Relaxed structures: Si2CGe

In Si2CGe, one C atom in 7 was replaced by B or P. All runs used one cell of 28 atoms, in which the atoms and the lattice relaxed.

B substituting for C in Si2CGe (R3m), 1 in 7, relaxed in PBE (VASP):
{"group": "R3", "cell": {"a": 9.176, "c": 17.959}, "sites": [["B", "3a", 0, 0, 0.0001], ["C", "9b", 0.0452, 0.2333, 0.6683], ["C", "9b", 0.1434, 0.7109, 0], ["Ge", "3a", 0, 0, 0.5034], ["Ge", "9b", 0.0481, 0.24, 0.1707], ["Ge", "9b", 0.1403, 0.7155, 0.5036], ["Si", "3a", 0, 0, 0.1109], ["Si", "3a", 0, 0, 0.6381], ["Si", "9b", 0.0471, 0.2385, 0.3038], ["Si", "9b", 0.0478, 0.2367, 0.7751], ["Si", "9b", 0.1388, 0.7158, 0.6378], ["Si", "9b", 0.1437, 0.7147, 0.1065]]}

P substituting for C in Si2CGe (R3m), 1 in 7, relaxed in PBE (VASP):
{"group": "R3", "cell": {"a": 9.413, "c": 17.752}, "sites": [["C", "9b", 0.0382, 0.8066, 0.6676], ["C", "9b", 0.1535, 0.4379, 0.9976], ["Ge", "3a", 0, 0, 0.4987], ["Ge", "9b", 0.05, 0.8075, 0.1657], ["Ge", "9b", 0.1359, 0.4171, 0.4971], ["P", "3a", 0, 0, 0.9992], ["Si", "3a", 0, 0, 0.3623], ["Si", "3a", 0, 0, 0.8726], ["Si", "9b", 0.045, 0.8105, 0.5599], ["Si", "9b", 0.055, 0.7791, 0.0325], ["Si", "9b", 0.139, 0.4253, 0.3626], ["Si", "9b", 0.1457, 0.4295, 0.8894]]}
